Relaxed structures: Ga2Al2GeO8

In Ga2Al2GeO8, one Ga atom in 4 was replaced by Cd, In or Pb. All runs used one cell of 26 atoms, in which the atoms and the lattice relaxed.

Ga2Al2GeO8 (C2/m), relaxed in PBE (VASP):
{"group": "C2/m", "cell": {"a": 12.244, "b": 3.005, "c": 9.381, "beta": 124.75}, "sites": [["Al", "4i", 0.0341, 0.5, 0.7141], ["Ga", "4i", 0.2365, 0, 0.6395], ["Ge", "2a", 0, 0, 0], ["O", "4i", 0.0527, 0.5, 0.9168], ["O", "4i", 0.1009, 0, 0.6954], ["O", "4i", 0.1417, 0.5, 0.4595], ["O", "4i", 0.1667, 0, 0.2116]]}

Cd substituting for Ga in Ga2Al2GeO8 (C2/m), 1 in 4, spin-polarized, relaxed in PBE (VASP):
26
Lattice="0.0032 -6.0546 0.0013 6.3282 -1.5168 0.0223 0.7562 1.5116 7.757" pbc="T T T"
Ge 0.016 -6.044 0.044
Ge 0.037 -3.038 0.035
O 5.258 -3.045 0.676
O 5.286 -6.045 0.754
O 1.04 -3.012 1.608
O 0.943 -0.017 1.66
Al 4.304 -6.04 2.235
Al 4.325 -3.051 2.197
O 3.366 -4.538 2.295
O 3.428 -1.527 2.362
Ga 1.411 -4.535 2.773
Ga 1.418 -1.524 2.807
O 5.551 -5.92 3.545
O 5.572 -3.169 3.521
O 1.66 0.016 4.084
O 1.547 -3.05 4.153
Ga 5.652 -4.543 4.962
Cd 5.719 -1.518 4.98
O 3.676 -4.53 5.417
O 3.533 -1.522 5.507
Al 2.731 0.013 5.534
Al 2.698 -3.041 5.556
O 6.082 -5.911 6.25
O 6.163 -3.179 6.216
O 1.865 -3.065 7.145
O 1.776 0.034 7.054

In substituting for Ga in Ga2Al2GeO8 (C2/m), 1 in 4, relaxed in PBE (VASP):
26
Lattice="0.0018 -6.0819 0.0004 6.2188 -1.5223 0.0323 0.7561 1.5197 7.7631" pbc="T T T"
Ge 0.008 -6.066 0.027
Ge 0.023 -3.057 0.022
O 5.166 -6.074 0.737
O 5.14 -3.053 0.676
O 0.999 -3.029 1.613
O 0.926 -0.012 1.66
Al 4.229 -6.066 2.242
Al 4.24 -3.059 2.215
O 3.298 -4.559 2.34
O 3.348 -1.526 2.39
Ga 1.339 -4.55 2.768
Ga 1.35 -1.533 2.789
O 5.48 -3.136 3.539
O 5.471 -5.989 3.555
O 1.563 0.011 4.144
O 1.505 -3.054 4.177
Ga 5.639 -4.564 4.983
In 5.641 -1.525 5
O 3.64 -4.554 5.409
O 3.538 -1.527 5.466
Al 2.677 -3.061 5.564
Al 2.707 0.02 5.551
O 6.033 -5.979 6.226
O 6.079 -3.15 6.209
O 1.805 0.023 7.089
O 1.877 -3.066 7.157

Pb substituting for Ga in Ga2Al2GeO8 (C2/m), 1 in 4, spin-polarized, relaxed in PBE (VASP):
26
Lattice="0.0076 -6.1327 0.0003 6.3265 -1.5409 0.0298 0.7643 1.5319 7.8159" pbc="T T T"
Ge 0.026 -6.11 0.058
Ge 0.056 -3.093 0.052
O 5.252 -3.095 0.67
O 5.303 -6.122 0.778
O 1.084 -3.045 1.602
O 0.939 -0.024 1.69
Al 4.308 -6.109 2.247
Al 4.324 -3.106 2.199
O 3.359 -4.602 2.307
O 3.455 -1.548 2.406
Ga 1.408 -4.586 2.766
Ga 1.415 -1.552 2.809
O 5.569 -5.956 3.536
O 5.588 -3.262 3.5
O 1.656 0.021 4.118
O 1.552 -3.094 4.176
Ga 5.697 -4.607 4.985
Pb 5.662 -1.545 5.071
O 3.673 -4.581 5.454
Al 2.657 -3.104 5.614
O 3.454 -1.538 5.591
Al 2.703 0.046 5.59
O 6.123 -5.954 6.31
O 6.243 -3.262 6.27
O 1.778 0.054 7.118
O 1.908 -3.125 7.235
